Relaxed structures: BaRhIrSn2

In BaRhIrSn2, every Ir atom was replaced by Co or Ru. Each began in the structure of BaRhIrSn2, and the atoms and the lattice relaxed within its symmetry.

BaRhIrSn2 (P4/nmm), relaxed in PBEsol (VASP):
{"group": "P4/nmm", "origin": 2, "cell": {"a": 4.625, "c": 10.645}, "sites": [["Ba", "2c", 0.25, 0.25, 0.7558], ["Ir", "2c", 0.25, 0.25, 0.3724], ["Rh", "2a", 0.25, 0.75, 0], ["Sn", "2b", 0.25, 0.75, 0.5], ["Sn", "2c", 0.25, 0.25, 0.122]]}

BaRhIrSn2 (P4/nmm), relaxed in MS-B86bl (VASP):
{"group": "P4/nmm", "origin": 2, "cell": {"a": 4.643, "c": 10.763}, "sites": [["Ba", "2c", 0.25, 0.25, 0.7542], ["Ir", "2c", 0.25, 0.25, 0.3732], ["Rh", "2a", 0.25, 0.75, 0], ["Sn", "2b", 0.25, 0.75, 0.5], ["Sn", "2c", 0.25, 0.25, 0.1228]]}

BaRhIrSn2 (P4/nmm), relaxed in SCAN (VASP):
{"group": "P4/nmm", "origin": 2, "cell": {"a": 4.649, "c": 10.6}, "sites": [["Ba", "2c", 0.25, 0.25, 0.7548], ["Ir", "2c", 0.25, 0.25, 0.3739], ["Rh", "2a", 0.25, 0.75, 0], ["Sn", "2b", 0.25, 0.75, 0.5], ["Sn", "2c", 0.25, 0.25, 0.1223]]}

BaRhIrSn2 (P4/nmm), relaxed in LDA (SIESTA):
{"group": "P4/nmm", "origin": 2, "cell": {"a": 4.62, "c": 10.554}, "sites": [["Ba", "2c", 0.25, 0.25, 0.7561], ["Ir", "2c", 0.25, 0.25, 0.3725], ["Rh", "2a", 0.25, 0.75, 0], ["Sn", "2b", 0.25, 0.75, 0.5], ["Sn", "2c", 0.25, 0.25, 0.1224]]}

BaRhCoSn2 (P4/nmm), relaxed in PBEsol (VASP):
{"group": "P4/nmm", "origin": 2, "cell": {"a": 4.552, "c": 10.448}, "sites": [["Ba", "2c", 0.25, 0.25, 0.7541], ["Co", "2c", 0.25, 0.25, 0.3786], ["Rh", "2a", 0.25, 0.75, 0], ["Sn", "2b", 0.25, 0.75, 0.5], ["Sn", "2c", 0.25, 0.25, 0.1312]]}

BaRhCoSn2 (P4/nmm), relaxed in LDA (SIESTA):
{"group": "P4/nmm", "origin": 2, "cell": {"a": 4.536, "c": 10.318}, "sites": [["Ba", "2c", 0.25, 0.25, 0.7546], ["Co", "2c", 0.25, 0.25, 0.3798], ["Rh", "2a", 0.25, 0.75, 0], ["Sn", "2b", 0.25, 0.75, 0.5], ["Sn", "2c", 0.25, 0.25, 0.1334]]}

BaRhRuSn2 (P4/nmm), relaxed in PBEsol (VASP):
{"group": "P4/nmm", "origin": 2, "cell": {"a": 4.559, "c": 10.905}, "sites": [["Ba", "2c", 0.25, 0.25, 0.7554], ["Rh", "2a", 0.25, 0.75, 0], ["Ru", "2c", 0.25, 0.25, 0.3705], ["Sn", "2b", 0.25, 0.75, 0.5], ["Sn", "2c", 0.25, 0.25, 0.1227]]}

BaRhRuSn2 (P4/nmm), relaxed in MS-B86bl (VASP):
{"group": "P4/nmm", "origin": 2, "cell": {"a": 4.599, "c": 10.981}, "sites": [["Ba", "2c", 0.25, 0.25, 0.7549], ["Rh", "2a", 0.25, 0.75, 0], ["Ru", "2c", 0.25, 0.25, 0.3713], ["Sn", "2b", 0.25, 0.75, 0.5], ["Sn", "2c", 0.25, 0.25, 0.1218]]}

BaRhRuSn2 (P4/nmm), relaxed in SCAN (VASP):
{"group": "P4/nmm", "origin": 2, "cell": {"a": 4.597, "c": 10.915}, "sites": [["Ba", "2c", 0.25, 0.25, 0.755], ["Rh", "2a", 0.25, 0.75, 0], ["Ru", "2c", 0.25, 0.25, 0.3714], ["Sn", "2b", 0.25, 0.75, 0.5], ["Sn", "2c", 0.25, 0.25, 0.1227]]}

BaRhRuSn2 (P4/nmm), relaxed in LDA (SIESTA):
{"group": "P4/nmm", "origin": 2, "cell": {"a": 4.543, "c": 10.86}, "sites": [["Ba", "2c", 0.25, 0.25, 0.7562], ["Rh", "2a", 0.25, 0.75, 0], ["Ru", "2c", 0.25, 0.25, 0.3705], ["Sn", "2b", 0.25, 0.75, 0.5], ["Sn", "2c", 0.25, 0.25, 0.1235]]}

BaRhCoSn2 (P4/nmm), held on the lattice of BaRhIrSn2, relaxed in r2SCAN (VASP):
{"group": "P4/nmm", "origin": 2, "cell": {"a": 4.678, "c": 10.686}, "sites": [["Ba", "2c", 0.25, 0.25, 0.7542], ["Co", "2c", 0.25, 0.25, 0.3796], ["Rh", "2a", 0.25, 0.75, 0], ["Sn", "2b", 0.25, 0.75, 0.5], ["Sn", "2c", 0.25, 0.25, 0.1265]]}

BaRhCoSn2 (P4/nmm), held on the lattice of BaRhIrSn2, relaxed in PBEsol (VASP):
{"group": "P4/nmm", "origin": 2, "cell": {"a": 4.625, "c": 10.644}, "sites": [["Ba", "2c", 0.25, 0.25, 0.7543], ["Co", "2c", 0.25, 0.25, 0.3794], ["Rh", "2a", 0.25, 0.75, 0], ["Sn", "2b", 0.25, 0.75, 0.5], ["Sn", "2c", 0.25, 0.25, 0.1283]]}

BaRhCoSn2 (P4/nmm), held on the lattice of BaRhIrSn2, relaxed in LDA (SIESTA):
{"group": "P4/nmm", "origin": 2, "cell": {"a": 4.62, "c": 10.555}, "sites": [["Ba", "2c", 0.25, 0.25, 0.7551], ["Co", "2c", 0.25, 0.25, 0.3803], ["Rh", "2a", 0.25, 0.75, 0], ["Sn", "2b", 0.25, 0.75, 0.5], ["Sn", "2c", 0.25, 0.25, 0.1304]]}
